Cubic IrPtCuAl from first principles

The starting structure is a calculated one from the Alexandria database (agm001297921).

r2SCAN: meta-GGA DFT (our DFT code), gave the structure
PBEsol: plane-wave DFT (our DFT code), relaxed for itself

Computing times, on virtual CPUs of a shared AMD EPYC server
Method | k-points | One run
r2SCAN (our DFT code) | 11×11×11 | 20 s on 1 CPU
PBEsol (our DFT code) | 11×11×11 | 19 s on 1 CPU
SCAN (VASP) | 11×11×11 | not given
HSE06 (our DFT code) | 9×9×9 | 32 s on 4 CPUs
HSEsol (our DFT code) | 9×9×9 | 26 s on 4 CPUs
RPA@r2SCAN (VASP) | n/a | not given
One run is the wall time to compute the 4-atom cell from scratch, at fixed geometry with those k-points, plus any analysis of its bands, orbitals and charges, which differs between methods. The RPA's time for a cell covers about twenty starts of its program, on the primitive cell and several k-meshes, which count as one run.

The plasma energy is the unscreened one, from the bands' slopes on the Fermi surface, which was sampled on a fine grid of its own, and not on the k-mesh. It is not the plasmon's energy, which is shifted by transitions between bands. Among metals that have been measured, Drude fits to optical data mostly come within 10% of such values for simple and noble metals. They are up to about 40% lower for transition metals and their compounds, and lower still for strongly correlated ones. Spin-orbit coupling can matter with Ir and Pt: in tests on metals with 5d elements, it lowered the plasma energy by 5% typically and 17% at most. The resistivity is only the part that phonons cause in a perfect, ordered crystal, by the Boltzmann equation with harmonic phonons and no thermal expansion. In tests, half of 74 compounds measured 1.1 to 2 times r2SCAN's value, or 1.2 to 2.1 times PBEsol's, in part from their defects. A quarter measured more, carbides often several times as much, and a few about a third less than was computed. Spin-orbit coupling is left out, and can matter with Ir or Pt: in tests with Ta, W, Re, Ir and Pt, leaving it out put the resistivity 4 to 36% low.

Property | r2SCAN | PBEsol
Formation energy (eV/atom) | −0.578 | −0.517
Volume per atom (Å³) | 13.40 | 13.29
Resistivity from phonons at 300 K (mean over directions), in μΩ cm | 5.20 | 5.59
Drude plasma energy (mean over directions), in eV | 5.77 | 5.60

It has no band gap in r2SCAN, and the states at the Fermi level are mainly Ir d and Pt d. It has none in HSE06 or HSEsol either.

At 0 K, r2SCAN finds no imaginary vibration in a supercell of 256 atoms. The RPA's numerical error is about 5 meV per atom in a crystal with a clear gap and 15 in one without, or at times three times that, so it doesn't resolve smaller differences. In RPA@r2SCAN (VASP), at the r2SCAN geometry, this crystal's formation energy from the elements is −0.556 eV/atom.

data_IrPtCuAl
_symmetry_space_group_name_H-M 'F-43m'
_symmetry_Int_Tables_number 216
_cell_length_a 5.985
_cell_length_b 5.985
_cell_length_c 5.985
_cell_angle_alpha 90
_cell_angle_beta 90
_cell_angle_gamma 90
loop_
_atom_site_label
_atom_site_fract_x
_atom_site_fract_y
_atom_site_fract_z
Al1 0.25 0.25 0.75
Cu1 0.25 0.25 0.25
Ir1 0 0 0
Pt1 0 0 0.5